Relaxed structures: GdScSb

Films of GdScSb were cut with (001), (100) or (101) faces. Each has the bulk's composition, and bare surfaces. The in-plane lattice was held at the bulk's, and all atoms relaxed.

The (001) surface of GdScSb (P4/nmm), 8.2 Å film, spin-polarized, relaxed in PBEsol (VASP):
6
Lattice="4.3055 0 0 0 4.3055 0 0 0 18.7466" pbc="T T F"
Gd 0 2.153 6.654
Sb 2.153 0 7.188
Sc 0 0 9.373
Sc 2.153 2.153 9.373
Sb 0 2.153 11.559
Gd 2.153 0 12.092

The (100) surface of GdScSb (P4/nmm), 8.6 Å film, spin-polarized, relaxed in PBEsol (VASP):
12
Lattice="4.3055 0 0 0 8.1874 0 0 0 19.4582" pbc="T T F"
Sc 2.153 0.069 6.443
Sb 0 2.083 6.501
Gd 0 5.271 6.546
Sc 0 0.009 8.642
Sb 2.153 6.088 8.593
Gd 2.153 2.856 8.655
Gd 0 5.332 10.804
Sc 2.153 8.179 10.816
Sb 0 2.099 10.865
Gd 2.153 2.917 12.912
Sb 2.153 6.104 12.957
Sc 0 8.118 13.015
